Trigonal Li2CuMn3O8 from first principles

The starting structure is Materials Project mp-756596.

VASP relaxed the atoms and the lattice in PBE+U, with PBE PAW potentials (Li_sv, O, Mn_pv, Cu), a 520 eV cutoff, Gaussian smearing of 0.05 eV, U = 3.9 eV on Mn d and 5×5×5 k-points along the computed cell's own vectors. r2SCAN was run once at that geometry, with no U, from the same starting spins. The spins are collinear and spin–orbit coupling is left out, so no moment has an orbital part. An atom's moment is the part within a sphere round it, so the atoms' moments needn't add up to the cell's. In a test, such moments on V to Ni lay typically 0.2 to 0.4 μB from measured ordered moments. In a test, a search of spin orders like the one below ended with antiparallel spins for three in four known antiferromagnets, and with parallel ones for seven in eight ferromagnets.

Computing times, on virtual CPUs of a shared Intel Xeon server
Method | k-points | Work | Runs | Total CPU time
PBE+U (VASP) | 5×5×5 | 1 cell of 14 atoms, relaxed | 7 | 2.9 h
r2SCAN (VASP) | 5×5×5 | 1 cell of 14 atoms, fixed geometry | 1 | 16 min
A total includes any relaxation, mostly from another method's geometry, and further runs for band edges, spin states, other properties or references, whose cells and meshes can differ.

In a metal, r2SCAN tends to overstate moments. The PBE+U formation energy is against the pure elements, each relaxed by the same method but with no U on Mn. It includes the fitted corrections of Wang et al. (2021) that the Materials Project uses: −0.687 eV for each O and −1.668 eV for each Mn. In a test on known compounds, such values lay typically 0.05 eV per atom from measured enthalpies, and over 0.18 in one case of ten. It doesn't show whether the crystal is stable against other compounds.

The crystal is trigonal, R-3m (No. 166, hexagonal axes), with a = 5.830 Å, c = 14.709 Å. These and the sites are of the conventional cell, and the computed one has 14 atoms.

Element | Site | Position | Spin moment in PBE+U (μB) | Spin moment in r2SCAN (μB)
Li | 6c | 0, 0, 0.1177 | 0.00 | 0.00
O | 6c | 0, 0, 0.2631 | −0.12 | −0.04
O | 18h | 0.1807, 0.3614, 0.0713 | 0.01 | 0.09
Mn | 9e | 0, 1/2, 0 | 3.18 | 2.87
Cu | 3b | 0, 0, 1/2 | 0.63 | 0.70

Property | Method and value
Net spin moment of the 14-atom cell | PBE+U gives 10.16 μB, r2SCAN gives 9.99 μB
Formation energy | PBE+U gives −1.857 eV/atom
Volume | PBE+U gives 10.31 Å³ per atom

In PBE+U the state given has parallel spins, and no gap or one of under 0.1 eV. Its spins started with sizes of 5 μB on Mn and 1 μB on Cu. The crystal was first relaxed from a start with parallel spins, and two other patterns of signs were then tried at that geometry. The first state is the one given. The nearest other had antiparallel spins that don't cancel, with a net moment of 1.97 μB for this cell, and lay 4 meV per atom of Cu or Mn above it. So small a difference leaves the true order open. The relaxation kept the symmetry of the atoms and their starting spins. Any distortions of under 0.02 Å were then averaged out.